Computed properties of B4NP2As (R3m)

B4NP2As was built from Ga4NP2As (R3m; itself made from GaAs by substitution) by replacing Ga by B.

Method
Structure relaxed by r2SCAN in our DFT code. Relaxed separately: the hybrid HSE06 (our DFT code) and PBEsol (our DFT code).

Computing times, on virtual CPUs of a shared AMD EPYC server
Method | k-points | One run
r2SCAN (our DFT code) | 10×10×10 | 64 s on 1 CPU
PBEsol (our DFT code) | 10×10×10 | 43 s on 1 CPU
MGGAC (VASP) | 10×10×10 | not given
mBJ (VASP) | 10×10×10 | not given
HSE06 (our DFT code) | 5×5×5 | 49 s on 1 CPU
r2SCAN0 (our DFT code) | 5×5×5 | 79 s on 1 CPU
One run is the wall time to compute the 8-atom cell from scratch, at fixed geometry with those k-points, plus any analysis of its bands, orbitals and charges, which differs between methods. Semilocal runs correct the energies, forces and stresses of HSE06 (our DFT code) and r2SCAN0 (our DFT code) for a coarse k-mesh, and a single run's time leaves them out.

A machine-learned potential finds that this structure, once disturbed, distorts and gains at least 114 meV per atom. The formation energy's elemental references include orthorhombic P. The HSE06 k-mesh is coarse, which can put its gap about 0.1 eV off.

Structure
{"space_group": "R3m (No. 160, hexagonal axes)", "abc_angstrom": [3.132, 3.132, 30.479], "angles": [90, 90, 120], "sites": [["N", "3a", 0, 0, 0.6885], ["P", "3a", 0, 0, 0.9415], ["P", "3a", 0, 0, 0.1887], ["B", "3a", 0, 0, 0.0052], ["B", "3a", 0, 0, 0.2531], ["B", "3a", 0, 0, 0.5005], ["B", "3a", 0, 0, 0.7398], ["As", "3a", 0, 0, 0.4328]]}

Properties
Method | Band gap (eV) | Formation energy (eV/atom) | Volume per atom (Å³) | Bulk modulus (GPa)
r2SCAN | 0.21 | −0.173 | 10.79 | n/a
HSE06 | 0.89 | −0.161 | 10.67 | n/a
PBEsol | 0.04 | −0.160 | 10.67 | 177

The r2SCAN gap is so narrow that the bands may be crossed or inverted. r2SCAN0 typically makes a semiconductor's gap 0.7 eV too wide. The hybrid r2SCAN0 in our DFT code disagrees on the band gap, giving 1.68 eV.

Stability
At 0 K, r2SCAN finds no imaginary vibration at the zone centre, though the machine-learned potential PET-OMat-S finds it unstable, with imaginary vibration in a supercell of 32 atoms (down to 264i cm⁻¹).